Relaxed structures: Ga3PAsSb

Biaxial strain was applied to Ga3PAsSb in the (001) plane. Positive strain is tensile. Indices refer to the conventional cell of the ordered crystal (Imm2). On the tetragonal axes of the simpler crystal in which P and As aren't told apart, (001) is of the type {001}. The atoms and the rest of the lattice relaxed, so that the only stress is the imposed one.

Ga3PAsSb (Imm2), -0.5% biaxial strain in the (001) plane, relaxed in PBEsol (VASP):
{"group": "Imm2", "cell": {"a": 4.036, "b": 4.038, "c": 17.276}, "sites": [["As", "2b", 0, 0.5, 0.4107], ["Ga", "2a", 0, 0, 0.3295], ["Ga", "2a", 0, 0, 0.6788], ["Ga", "2a", 0, 0, 0.9918], ["P", "2b", 0, 0.5, 0.7541], ["Sb", "2b", 0, 0.5, 0.0852]]}

Ga3PAsSb (Imm2), +0.5% biaxial strain in the (001) plane, relaxed in PBEsol (VASP):
{"group": "Imm2", "cell": {"a": 4.077, "b": 4.078, "c": 17.121}, "sites": [["As", "2b", 0, 0.5, 0.4106], ["Ga", "2a", 0, 0, 0.3294], ["Ga", "2a", 0, 0, 0.6789], ["Ga", "2a", 0, 0, 0.9917], ["P", "2b", 0, 0.5, 0.7542], ["Sb", "2b", 0, 0.5, 0.0852]]}

Ga3PAsSb (Imm2), +1% biaxial strain in the (001) plane, relaxed in PBEsol (VASP):
{"group": "Imm2", "cell": {"a": 4.097, "b": 4.098, "c": 17.04}, "sites": [["As", "2b", 0, 0.5, 0.4105], ["Ga", "2a", 0, 0, 0.3294], ["Ga", "2a", 0, 0, 0.6789], ["Ga", "2a", 0, 0, 0.9917], ["P", "2b", 0, 0.5, 0.7542], ["Sb", "2b", 0, 0.5, 0.0852]]}

Ga3PAsSb (Imm2), +1% biaxial strain in the (001) plane, other dimensions held, relaxed in PBEsol (VASP):
{"group": "Imm2", "cell": {"a": 4.097, "b": 4.098, "c": 17.199}, "sites": [["As", "2b", 0, 0.5, 0.4106], ["Ga", "2a", 0, 0, 0.3295], ["Ga", "2a", 0, 0, 0.6788], ["Ga", "2a", 0, 0, 0.9918], ["P", "2b", 0, 0.5, 0.7542], ["Sb", "2b", 0, 0.5, 0.0852]]}
